Computed properties of BaSr3RhAu (Pmm2)

This crystal was built from Sr2Rh (Fm-3m) by making a 1 + 1 superlattice of Rh and Au (110) planes, then replacing 25% of the Sr by Ba in an ordered pattern.

How was it computed?
We optimised the atoms and lattice with plane-wave r2SCAN in VASP, keeping the symmetry. For comparison we relaxed it with PBEsol (Quantum ESPRESSO) and the machine-learned potential PET-OMat-S.

Computing times, on virtual CPUs of a shared AMD EPYC server
Method | k-points | One run
r2SCAN (VASP) | 8×8×5 | not given
r2SCAN (GPAW) | 8×8×5 | 7.3 min on 8 CPUs
PBEsol (Quantum ESPRESSO) | 8×8×5 | not given
PET-OMat-S | n/a | under 1 s on 1 CPU
One run is the wall time to compute the 6-atom cell from scratch, at fixed geometry with those k-points, plus any analysis of its bands, orbitals and charges, which differs between methods.

A machine-learned potential finds that this structure, once disturbed, distorts and gains at least 8 meV per atom. The density of states is a broadened average over interpolated bands, and can be 20% or more from the value at the Fermi level itself.

Where are the atoms?
The crystal is orthorhombic (Pmm2). Its primitive cell in JSON:
{"lattice_angstrom": [[-5.4243, 0.0, 0.0], [0.0, 0.0, -5.1812], [0.0, -7.6143, 0.0]], "species": ["Ba", "Sr", "Sr", "Sr", "Au", "Rh"], "fractional": [[0.5, 0.0, 0.7092], [0.0, 0.5, 0.2866], [0.5, 0.0, 0.2327], [0.0, 0.5, 0.7632], [0.0, 0.0, 0.0079], [0.5, 0.5, 0.5003]]}

What does the calculation predict?
Property | r2SCAN | PBEsol | PET-OMat-S
Formation energy (eV/atom) | −0.382 | −0.306 | −0.343
Volume per atom (Å³) | 35.67 | 34.12 | 36.75
Density of states within 0.4 eV of E_F (states/eV per atom) | 0.48 | 0.50 | n/a

It has no band gap in r2SCAN. r2SCAN-L in the program VASP has no result, as it failed a test of convergence.

What is known of its stability?
At 0 K, PET-OMat-S finds almost no stiffness against one strain.